Relaxed structures: HfNbN2

The Nb and Hf atoms of HfNbN2 were arranged in different patterns on the sites that they share. All patterns used one cell of 12 atoms with 6 of these sites, and the atoms and the lattice relaxed.

HfNbN2 (C2/m), C2/m order, relaxed in r2SCAN (VASP):
{"group": "C2/m", "cell": {"a": 16.248, "b": 3.123, "c": 5.608, "beta": 109.5}, "sites": [["Hf", "2b", 0, 0.5, 0], ["Hf", "4i", 0.1603, 0.5, 0.5019], ["N", "4i", 0.0846, 0, 0.2398], ["N", "4i", 0.0854, 0.5, 0.7636], ["N", "4i", 0.2495, 0, 0.7253], ["Nb", "2c", 0, 0, 0.5], ["Nb", "4i", 0.1791, 0, 0.0039]]}

HfNbN2 (C2/m), C2/m order, relaxed in PBEsol (Quantum ESPRESSO):
{"group": "C2/m", "cell": {"a": 16.23, "b": 3.121, "c": 5.513, "beta": 109.6}, "sites": [["Hf", "2c", 0, 0, 0.5], ["Hf", "4i", 0.1627, 0, 0.0037], ["N", "4i", 0.0843, 0, 0.2584], ["N", "4i", 0.0846, 0.5, 0.7438], ["N", "4i", 0.2494, 0, 0.7649], ["Nb", "2b", 0, 0.5, 0], ["Nb", "4i", 0.1749, 0.5, 0.5006]]}

HfNbN2 (C2/m), R-3m order, relaxed in r2SCAN (VASP):
{"group": "C2/m", "cell": {"a": 5.464, "b": 3.161, "c": 5.474, "beta": 109.48}, "sites": [["Hf", "2b", 0, 0.5, 0], ["N", "4i", 0.2462, 0, 0.2387], ["Nb", "2c", 0, 0, 0.5]]}

HfNbN2 (C2/m), R-3m order, relaxed in PBEsol (Quantum ESPRESSO):
{"group": "C2/m", "cell": {"a": 5.437, "b": 3.145, "c": 5.428, "beta": 109.53}, "sites": [["Hf", "2c", 0, 0, 0.5], ["N", "4i", 0.2482, 0.5, 0.7448], ["Nb", "2b", 0, 0.5, 0]]}
